Relaxed structures: Al3GaO6

The Ga and Al atoms of Al3GaO6 were arranged in different patterns on the sites that they share. All patterns used one cell of 20 atoms with 8 of these sites, and the atoms and the lattice relaxed.

Al3GaO6 (R32), R32 order with 46% unlike pairs, relaxed in PBE (ABINIT):
{"group": "R32", "cell": {"a": 4.864, "c": 26.472}, "sites": [["Al", "6c", 0, 0, 0.0503], ["Al", "6c", 0, 0, 0.1989], ["Al", "6c", 0, 0, 0.3014], ["Ga", "6c", 0, 0, 0.447], ["O", "9d", 0, 0.6936, 0], ["O", "9e", 0, 0.6833, 0.5], ["O", "18f", 0.0127, 0.3058, 0.7489]]}

Al3GaO6 (R32), R32 order with 39% unlike pairs, relaxed in PBE (ABINIT):
{"group": "R32", "cell": {"a": 4.867, "c": 26.476}, "sites": [["Al", "6c", 0, 0, 0.0526], ["Al", "6c", 0, 0, 0.1986], ["Al", "6c", 0, 0, 0.4499], ["Ga", "6c", 0, 0, 0.302], ["O", "9d", 0, 0.2928, 0], ["O", "9e", 0, 0.3057, 0.5], ["O", "18f", 0.0013, 0.6892, 0.7517]]}

Al3GaO6 (R-3), relaxed in PBE (ABINIT):
{"group": "R-3", "cell": {"a": 4.862, "c": 26.508}, "sites": [["Al", "6c", 0, 0, 0.0736], ["Al", "6c", 0, 0, 0.3237], ["Al", "6c", 0, 0, 0.4239], ["Ga", "6c", 0, 0, 0.1795], ["O", "18f", 0.0005, 0.6941, 0.3744], ["O", "18f", 0.0117, 0.31, 0.1228]]}
